Relaxed structures: TiTaCo2Al4

In TiTaCo2Al4, one Ta atom in 4 was replaced by Nb or Mo. All runs used one cell of 32 atoms, in which the atoms and the lattice relaxed.

TiTaCo2Al4 (Pmm2), relaxed in BEEF-vdW (VASP):
{"group": "Pmm2", "cell": {"a": 2.92, "b": 4.354, "c": 9.01}, "sites": [["Al", "1a", 0, 0, 0.7716], ["Al", "1c", 0.5, 0, 0.0517], ["Al", "1d", 0.5, 0.5, 0.2553], ["Al", "1d", 0.5, 0.5, 0.704], ["Co", "1a", 0, 0, 0.2699], ["Co", "1b", 0, 0.5, 0.4763], ["Ta", "1b", 0, 0.5, 0.9814], ["Ti", "1c", 0.5, 0, 0.4899]]}

TiTaCo2Al4 (Pmm2), relaxed in r2SCAN+rVV10 (our DFT code):
{"group": "Pmm2", "cell": {"a": 2.883, "b": 4.311, "c": 8.952}, "sites": [["Al", "1b", 0, 0.5, 0.7734], ["Al", "1c", 0.5, 0, 0.2554], ["Al", "1c", 0.5, 0, 0.7025], ["Al", "1d", 0.5, 0.5, 0.0528], ["Co", "1a", 0, 0, 0.4748], ["Co", "1b", 0, 0.5, 0.2694], ["Ta", "1a", 0, 0, 0.982], ["Ti", "1d", 0.5, 0.5, 0.4897]]}

TiTaCo2Al4 (Pmm2), relaxed in HSE06 (our DFT code):
{"group": "Pmm2", "cell": {"a": 2.883, "b": 4.306, "c": 8.973}, "sites": [["Al", "1a", 0, 0, 0.7742], ["Al", "1c", 0.5, 0, 0.0541], ["Al", "1d", 0.5, 0.5, 0.2559], ["Al", "1d", 0.5, 0.5, 0.7019], ["Co", "1a", 0, 0, 0.2686], ["Co", "1b", 0, 0.5, 0.4733], ["Ta", "1b", 0, 0.5, 0.9822], ["Ti", "1c", 0.5, 0, 0.4899]]}

TiTaCo2Al4 (Pmm2), relaxed in HISS+SOC (our DFT code):
{"group": "Pmm2", "cell": {"a": 2.87, "b": 4.285, "c": 8.943}, "sites": [["Al", "1b", 0, 0.5, 0.7749], ["Al", "1c", 0.5, 0, 0.256], ["Al", "1c", 0.5, 0, 0.7014], ["Al", "1d", 0.5, 0.5, 0.0547], ["Co", "1a", 0, 0, 0.4727], ["Co", "1b", 0, 0.5, 0.2678], ["Ta", "1a", 0, 0, 0.9821], ["Ti", "1d", 0.5, 0.5, 0.4905]]}

Nb substituting for Ta in TiTaCo2Al4 (Pmm2), 1 in 4, relaxed in r2SCAN (our DFT code):
{"group": "Fmm2", "cell": {"a": 8.638, "b": 11.562, "c": 17.951}, "sites": [["Al", "8b", 0.25, 0.25, 0.1131], ["Al", "8c", 0, 0.1249, 0.3723], ["Al", "8c", 0, 0.1251, 0.6489], ["Al", "8c", 0, 0.1251, 0.8723], ["Al", "8c", 0, 0.1253, 0.1489], ["Al", "8d", 0.2499, 0, 0.6135], ["Al", "16e", 0.2496, 0.1249, 0.9735], ["Co", "4a", 0, 0, 0.2626], ["Co", "4a", 0, 0, 0.7626], ["Co", "8b", 0.25, 0.25, 0.3652], ["Co", "8c", 0, 0.2499, 0.2626], ["Co", "8d", 0.2499, 0, 0.3652], ["Nb", "4a", 0, 0, 0.0091], ["Ta", "4a", 0, 0, 0.5091], ["Ta", "8c", 0, 0.2492, 0.5091], ["Ti", "16e", 0.2499, 0.125, 0.7553]]}

Nb substituting for Ta in TiTaCo2Al4 (Pmm2), 1 in 4, relaxed in PBEsol (our DFT code):
{"group": "Fmm2", "cell": {"a": 8.623, "b": 11.557, "c": 17.872}, "sites": [["Al", "8b", 0.25, 0.25, 0.1135], ["Al", "8c", 0, 0.1249, 0.3721], ["Al", "8c", 0, 0.125, 0.6491], ["Al", "8c", 0, 0.1251, 0.8721], ["Al", "8c", 0, 0.1253, 0.149], ["Al", "8d", 0.25, 0, 0.1139], ["Al", "16e", 0.2495, 0.1249, 0.9733], ["Co", "4a", 0, 0, 0.2623], ["Co", "4a", 0, 0, 0.7623], ["Co", "8b", 0.25, 0.25, 0.3644], ["Co", "8c", 0, 0.2499, 0.2623], ["Co", "8d", 0.2499, 0, 0.8643], ["Nb", "4a", 0, 0, 0.0092], ["Ta", "4a", 0, 0, 0.5093], ["Ta", "8c", 0, 0.2491, 0.5093], ["Ti", "16e", 0.25, 0.125, 0.7559]]}

Nb substituting for Ta in TiTaCo2Al4 (Pmm2), 1 in 4, relaxed in BEEF-vdW (VASP):
{"group": "Fmm2", "cell": {"a": 8.703, "b": 11.691, "c": 18.019}, "sites": [["Al", "8b", 0.25, 0.25, 0.1141], ["Al", "8c", 0, 0.1249, 0.3723], ["Al", "8c", 0, 0.125, 0.6481], ["Al", "8c", 0, 0.1251, 0.8724], ["Al", "8c", 0, 0.1253, 0.148], ["Al", "8d", 0.25, 0, 0.1144], ["Al", "16e", 0.2494, 0.1248, 0.9742], ["Co", "4a", 0, 0, 0.2618], ["Co", "4a", 0, 0, 0.7619], ["Co", "8b", 0.25, 0.25, 0.3651], ["Co", "8c", 0, 0.2499, 0.2618], ["Co", "8d", 0.25, 0, 0.865], ["Nb", "4a", 0, 0, 0.0092], ["Ta", "4a", 0, 0, 0.5092], ["Ta", "8c", 0, 0.2491, 0.5092], ["Ti", "16e", 0.25, 0.125, 0.7551]]}

Nb substituting for Ta in TiTaCo2Al4 (Pmm2), 1 in 4, relaxed in r2SCAN+rVV10 (our DFT code):
{"group": "Fmm2", "cell": {"a": 8.621, "b": 11.536, "c": 17.914}, "sites": [["Al", "8b", 0.25, 0.25, 0.1131], ["Al", "8c", 0, 0.1249, 0.3723], ["Al", "8c", 0, 0.1251, 0.6489], ["Al", "8c", 0, 0.1251, 0.8723], ["Al", "8c", 0, 0.1253, 0.1489], ["Al", "8d", 0.2499, 0, 0.6135], ["Al", "16e", 0.2496, 0.1249, 0.9735], ["Co", "4a", 0, 0, 0.2626], ["Co", "4a", 0, 0, 0.7626], ["Co", "8b", 0.25, 0.25, 0.3652], ["Co", "8c", 0, 0.2499, 0.2626], ["Co", "8d", 0.2499, 0, 0.3652], ["Nb", "4a", 0, 0, 0.009], ["Ta", "4a", 0, 0, 0.509], ["Ta", "8c", 0, 0.2492, 0.509], ["Ti", "16e", 0.2499, 0.125, 0.7552]]}

Nb substituting for Ta in TiTaCo2Al4 (Pmm2), 1 in 4, relaxed in HSE06 (our DFT code):
{"group": "Fmm2", "cell": {"a": 8.608, "b": 11.535, "c": 17.949}, "sites": [["Al", "8b", 0.25, 0.25, 0.1128], ["Al", "8c", 0, 0.1249, 0.6491], ["Al", "8c", 0, 0.125, 0.8721], ["Al", "8c", 0, 0.125, 0.372], ["Al", "8c", 0, 0.1253, 0.1491], ["Al", "8d", 0.2499, 0, 0.113], ["Al", "16e", 0.2495, 0.1247, 0.973], ["Co", "4a", 0, 0, 0.2634], ["Co", "4a", 0, 0, 0.7634], ["Co", "8b", 0.25, 0.25, 0.3657], ["Co", "8c", 0, 0.2499, 0.2634], ["Co", "8d", 0.2499, 0, 0.3657], ["Nb", "4a", 0, 0, 0.0087], ["Ta", "4a", 0, 0, 0.5089], ["Ta", "8c", 0, 0.2494, 0.5089], ["Ti", "16e", 0.2499, 0.125, 0.7551]]}

Nb substituting for Ta in TiTaCo2Al4 (Pmm2), 1 in 4, relaxed in HISS+SOC (our DFT code):
{"group": "Fmm2", "cell": {"a": 8.563, "b": 11.493, "c": 17.886}, "sites": [["Al", "8b", 0.25, 0.25, 0.1126], ["Al", "8c", 0, 0.125, 0.872], ["Al", "8c", 0, 0.125, 0.6493], ["Al", "8c", 0, 0.125, 0.372], ["Al", "8c", 0, 0.1252, 0.1493], ["Al", "8d", 0.25, 0, 0.1128], ["Al", "16e", 0.2495, 0.1247, 0.9727], ["Co", "4a", 0, 0, 0.2637], ["Co", "4a", 0, 0, 0.7637], ["Co", "8b", 0.25, 0.25, 0.3661], ["Co", "8c", 0, 0.2499, 0.2637], ["Co", "8d", 0.2498, 0, 0.366], ["Nb", "4a", 0, 0, 0.0087], ["Ta", "4a", 0, 0, 0.5088], ["Ta", "8c", 0, 0.2494, 0.5088], ["Ti", "16e", 0.2499, 0.125, 0.7548]]}

Mo substituting for Ta in TiTaCo2Al4 (Pmm2), 1 in 4, relaxed in r2SCAN (our DFT code):
{"group": "Fmm2", "cell": {"a": 8.6, "b": 11.542, "c": 17.904}, "sites": [["Al", "8b", 0.25, 0.25, 0.1148], ["Al", "8c", 0, 0.1234, 0.6487], ["Al", "8c", 0, 0.1245, 0.873], ["Al", "8c", 0, 0.1253, 0.3723], ["Al", "8c", 0, 0.1254, 0.1473], ["Al", "8d", 0.2477, 0, 0.1115], ["Al", "16e", 0.2473, 0.1224, 0.9739], ["Co", "4a", 0, 0, 0.2616], ["Co", "4a", 0, 0, 0.7632], ["Co", "8b", 0.25, 0.25, 0.366], ["Co", "8c", 0, 0.2493, 0.7624], ["Co", "8d", 0.2498, 0, 0.865], ["Mo", "4a", 0, 0, 0.0093], ["Ta", "4a", 0, 0, 0.5088], ["Ta", "8c", 0, 0.2484, 0.5097], ["Ti", "16e", 0.2495, 0.1249, 0.255]]}

Mo substituting for Ta in TiTaCo2Al4 (Pmm2), 1 in 4, relaxed in PBEsol (our DFT code):
{"group": "Fmm2", "cell": {"a": 8.584, "b": 11.536, "c": 17.83}, "sites": [["Al", "8b", 0.25, 0.25, 0.1151], ["Al", "8c", 0, 0.1233, 0.649], ["Al", "8c", 0, 0.1244, 0.8728], ["Al", "8c", 0, 0.1253, 0.372], ["Al", "8c", 0, 0.1254, 0.1475], ["Al", "8d", 0.2475, 0, 0.112], ["Al", "16e", 0.2471, 0.1226, 0.9737], ["Co", "4a", 0, 0, 0.2612], ["Co", "4a", 0, 0, 0.763], ["Co", "8b", 0.25, 0.25, 0.3652], ["Co", "8c", 0, 0.2493, 0.7621], ["Co", "8d", 0.2499, 0, 0.8641], ["Mo", "4a", 0, 0, 0.0097], ["Ta", "4a", 0, 0, 0.5091], ["Ta", "8c", 0, 0.2483, 0.5098], ["Ti", "16e", 0.2494, 0.1249, 0.2557]]}

Mo substituting for Ta in TiTaCo2Al4 (Pmm2), 1 in 4, relaxed in BEEF-vdW (VASP):
{"group": "Fmm2", "cell": {"a": 8.665, "b": 11.67, "c": 17.975}, "sites": [["Al", "8b", 0.25, 0.25, 0.1155], ["Al", "8c", 0, 0.1235, 0.648], ["Al", "8c", 0, 0.1244, 0.8731], ["Al", "8c", 0, 0.1253, 0.3722], ["Al", "8c", 0, 0.1254, 0.1464], ["Al", "8d", 0.2478, 0, 0.1128], ["Al", "16e", 0.2471, 0.1225, 0.9746], ["Co", "4a", 0, 0, 0.2607], ["Co", "4a", 0, 0, 0.7625], ["Co", "8b", 0.25, 0.25, 0.3659], ["Co", "8c", 0, 0.2493, 0.7616], ["Co", "8d", 0.2498, 0, 0.8648], ["Mo", "4a", 0, 0, 0.0097], ["Ta", "4a", 0, 0, 0.509], ["Ta", "8c", 0, 0.2482, 0.5096], ["Ti", "16e", 0.2495, 0.125, 0.2549]]}

Mo substituting for Ta in TiTaCo2Al4 (Pmm2), 1 in 4, relaxed in r2SCAN+rVV10 (our DFT code):
{"group": "Fmm2", "cell": {"a": 8.58, "b": 11.52, "c": 17.866}, "sites": [["Al", "8b", 0.25, 0.25, 0.1148], ["Al", "8c", 0, 0.1234, 0.6487], ["Al", "8c", 0, 0.1245, 0.873], ["Al", "8c", 0, 0.1253, 0.3723], ["Al", "8c", 0, 0.1254, 0.1472], ["Al", "8d", 0.2477, 0, 0.1116], ["Al", "16e", 0.2473, 0.1224, 0.974], ["Co", "4a", 0, 0, 0.2616], ["Co", "4a", 0, 0, 0.7632], ["Co", "8b", 0.25, 0.25, 0.3661], ["Co", "8c", 0, 0.2493, 0.7624], ["Co", "8d", 0.2498, 0, 0.865], ["Mo", "4a", 0, 0, 0.0092], ["Ta", "4a", 0, 0, 0.5087], ["Ta", "8c", 0, 0.2485, 0.5096], ["Ti", "16e", 0.2495, 0.1249, 0.255]]}

Mo substituting for Ta in TiTaCo2Al4 (Pmm2), 1 in 4, relaxed in HSE06 (our DFT code):
{"group": "Fmm2", "cell": {"a": 8.567, "b": 11.513, "c": 17.902}, "sites": [["Al", "8b", 0.25, 0.25, 0.1148], ["Al", "8c", 0, 0.1231, 0.6489], ["Al", "8c", 0, 0.1244, 0.8727], ["Al", "8c", 0, 0.1254, 0.3722], ["Al", "8c", 0, 0.1256, 0.1473], ["Al", "8d", 0.2475, 0, 0.1107], ["Al", "16e", 0.2473, 0.1222, 0.9734], ["Co", "4a", 0, 0, 0.2625], ["Co", "4a", 0, 0, 0.7638], ["Co", "8b", 0.25, 0.25, 0.3665], ["Co", "8c", 0, 0.2493, 0.7632], ["Co", "8d", 0.2494, 0, 0.8656], ["Mo", "4a", 0, 0, 0.0086], ["Ta", "4a", 0, 0, 0.5086], ["Ta", "8c", 0, 0.2486, 0.5098], ["Ti", "16e", 0.2495, 0.125, 0.2548]]}

Mo substituting for Ta in TiTaCo2Al4 (Pmm2), 1 in 4, relaxed in HISS+SOC (our DFT code):
{"group": "Fmm2", "cell": {"a": 8.527, "b": 11.473, "c": 17.826}, "sites": [["Al", "8b", 0.25, 0.25, 0.115], ["Al", "8c", 0, 0.1231, 0.649], ["Al", "8c", 0, 0.1244, 0.8724], ["Al", "8c", 0, 0.1254, 0.3722], ["Al", "8c", 0, 0.1254, 0.1475], ["Al", "8d", 0.2478, 0, 0.1105], ["Al", "16e", 0.2476, 0.1221, 0.9732], ["Co", "4a", 0, 0, 0.2629], ["Co", "4a", 0, 0, 0.7638], ["Co", "8b", 0.25, 0.25, 0.3668], ["Co", "8c", 0, 0.2496, 0.7634], ["Co", "8d", 0.249, 0, 0.8662], ["Mo", "4a", 0, 0, 0.0078], ["Ta", "4a", 0, 0, 0.5085], ["Ta", "8c", 0, 0.2489, 0.5098], ["Ti", "16e", 0.2495, 0.125, 0.2547]]}
